Relaxed structures: HfWC2

A uniaxial stress strained HfWC2 along [1-100]. Positive strain is tensile. Indices refer to the conventional cell of the ordered crystal (R-3m). On the cubic axes of the simpler crystal in which Hf and W aren't told apart, [1-100] is of the type <211>. The atoms and the rest of the lattice relaxed, so that the only stress is the imposed one.

HfWC2 (R-3m), unstable to distortion according to a learned potential, relaxed in PBE (VASP):
{"group": "R-3m", "cell": {"a": 3.174, "c": 15.602}, "sites": [["C", "6c", 0, 0, 0.2458], ["Hf", "3a", 0, 0, 0], ["W", "3b", 0, 0, 0.5]]}

HfWC2 (R-3m), -2% uniaxial strain along [1-100], relaxed in PBE (VASP):
{"group": "C2/m", "cell": {"a": 5.388, "b": 3.189, "c": 5.538, "beta": 109.25}, "sites": [["C", "4i", 0.2461, 0, 0.7376], ["Hf", "2a", 0, 0, 0], ["W", "2d", 0, 0.5, 0.5]]}

HfWC2 (R-3m), -1% uniaxial strain along [1-100], relaxed in PBE (VASP):
{"group": "C2/m", "cell": {"a": 5.443, "b": 3.181, "c": 5.526, "beta": 109.32}, "sites": [["C", "4i", 0.2459, 0, 0.7375], ["Hf", "2a", 0, 0, 0], ["W", "2d", 0, 0.5, 0.5]]}

HfWC2 (R-3m), +1% uniaxial strain along [1-100], relaxed in PBE (VASP):
{"group": "C2/m", "cell": {"a": 5.553, "b": 3.168, "c": 5.503, "beta": 109.52}, "sites": [["C", "4i", 0.2457, 0, 0.7373], ["Hf", "2a", 0, 0, 0], ["W", "2d", 0, 0.5, 0.5]]}

HfWC2 (R-3m), +2% uniaxial strain along [1-100], relaxed in PBE (VASP):
{"group": "C2/m", "cell": {"a": 5.608, "b": 3.162, "c": 5.494, "beta": 109.65}, "sites": [["C", "4i", 0.2455, 0, 0.7372], ["Hf", "2a", 0, 0, 0], ["W", "2d", 0, 0.5, 0.5]]}

HfWC2 (R-3m), +2% uniaxial strain along [1-100], other dimensions held, relaxed in PBE (VASP):
{"group": "C2/m", "cell": {"a": 5.608, "b": 3.174, "c": 5.526, "beta": 109.77}, "sites": [["C", "4i", 0.2455, 0, 0.7371], ["Hf", "2a", 0, 0, 0], ["W", "2d", 0, 0.5, 0.5]]}
